Relaxed structures: PbSe

Sheets with different numbers of (010) layers were taken from layered PbSe, stacked as in the bulk. Each sheet stands free in vacuum, and its atoms and in-plane lattice relaxed.

A sheet of PbSe (Cmcm), 3 layers, relaxed in rev-vdW-DF2 (Quantum ESPRESSO):
12
Lattice="4.3147 0 0 0 4.4342 0 0 0 27.8972" pbc="T T F"
Pb 2.157 1.109 6.511
Se 0 3.326 6.519
Se 2.157 1.109 9.336
Pb 0 3.326 9.356
Pb 0 1.109 12.503
Se 2.157 3.326 12.554
Se 0 1.109 15.344
Pb 2.157 3.326 15.394
Pb 2.157 1.109 18.541
Se 0 3.326 18.561
Se 2.157 1.109 21.378
Pb 0 3.326 21.386

A sheet of PbSe (Cmcm), 3 layers, relaxed in r2SCAN+rVV10 (VASP):
12
Lattice="4.2943 0 0 0 4.4024 0 0 0 27.8972" pbc="T T F"
Pb 2.147 1.101 6.519
Se 0 3.302 6.582
Se 2.147 1.101 9.321
Pb 0 3.302 9.397
Pb 0 1.101 12.487
Se 2.147 3.302 12.593
Se 0 1.101 15.304
Pb 2.147 3.302 15.41
Pb 2.147 1.101 18.5
Se 0 3.302 18.576
Se 2.147 1.101 21.315
Pb 0 3.302 21.378
